Relaxed structures: ZrTi3Si2

In ZrTi3Si2, every Zr atom was replaced by Sc, Nb, Hf or Ta. Each began in the structure of ZrTi3Si2, and the atoms and the lattice relaxed within its symmetry.

ScTi3Si2 (Fmm2), relaxed in PBEsol (GPAW):
{"group": "Fmm2", "cell": {"a": 4.989, "b": 8.935, "c": 8.668}, "sites": [["Sc", "4a", 0, 0, 0.8499], ["Si", "8b", 0.25, 0.25, 0.2448], ["Ti", "4a", 0, 0, 0.1639], ["Ti", "8c", 0, 0.1521, 0.4982]]}

HfTi3Si2 (Fmm2), relaxed in PBEsol (GPAW):
{"group": "Fmm2", "cell": {"a": 4.978, "b": 8.874, "c": 8.678}, "sites": [["Hf", "4a", 0, 0, 0.849], ["Si", "8b", 0.25, 0.25, 0.2463], ["Ti", "4a", 0, 0, 0.1608], ["Ti", "8c", 0, 0.1534, 0.4988]]}

TaTi3Si2 (Fmm2), relaxed in PBEsol (GPAW):
{"group": "Fmm2", "cell": {"a": 4.941, "b": 8.606, "c": 8.631}, "sites": [["Si", "8b", 0.25, 0.25, 0.2514], ["Ta", "4a", 0, 0, 0.6531], ["Ti", "4a", 0, 0, 0.3425], ["Ti", "8c", 0, 0.1562, 0.0008]]}

Ti3NbSi2 (Fmm2), held on the lattice of ZrTi3Si2, relaxed in r2SCAN (VASP):
{"group": "Fmm2", "cell": {"a": 5.028, "b": 8.98, "c": 8.749}, "sites": [["Nb", "4a", 0, 0, 0.8431], ["Si", "8b", 0.25, 0.25, 0.2494], ["Ti", "4a", 0, 0, 0.1578], ["Ti", "8c", 0, 0.1563, 0.5001]]}

Ti3NbSi2 (Fmm2), held on the lattice of ZrTi3Si2, relaxed in PBEsol (GPAW):
{"group": "Fmm2", "cell": {"a": 5.011, "b": 8.903, "c": 8.655}, "sites": [["Nb", "4a", 0, 0, 0.1561], ["Si", "8b", 0.25, 0.25, 0.2505], ["Ti", "4a", 0, 0, 0.8428], ["Ti", "8c", 0, 0.1559, 0.5]]}
